Relaxed structures: In2GaSe4

Sheets with different numbers of (0001) layers were taken from layered In2GaSe4, stacked as in the bulk. Each sheet stands free in vacuum, and its atoms and in-plane lattice relaxed.

A sheet of In2GaSe4 (P3m1), 1 layer, relaxed in PBE+D3(BJ) (VASP):
7
Lattice="4.0769 0 0 -2.0385 3.5307 0 0 0 23.3193" pbc="T T F"
Se 0 0 6.496
Ga 0 2.354 7.447
Se 0 2.354 9.879
In 2.038 1.177 11.43
Se 0 0 13.004
In 0 0 15.596
Se 0 2.354 16.825

A sheet of In2GaSe4 (P3m1), 2 layers, relaxed in PBE+D3(BJ) (VASP):
14
Lattice="4.0814 0 0 -2.0407 3.5346 0 0 0 36.5792" pbc="T T F"
Se 0 0 6.499
Ga 0 2.356 7.437
Se 0 2.356 9.874
In 2.041 1.178 11.421
Se 0 0 12.979
In 0 0 15.588
Se 0 2.356 16.809
Se 0 0 19.769
Ga 0 2.356 20.716
Se 0 2.356 23.155
In 2.041 1.178 24.698
Se 0 0 26.273
In 0 0 28.865
Se 0 2.356 30.089
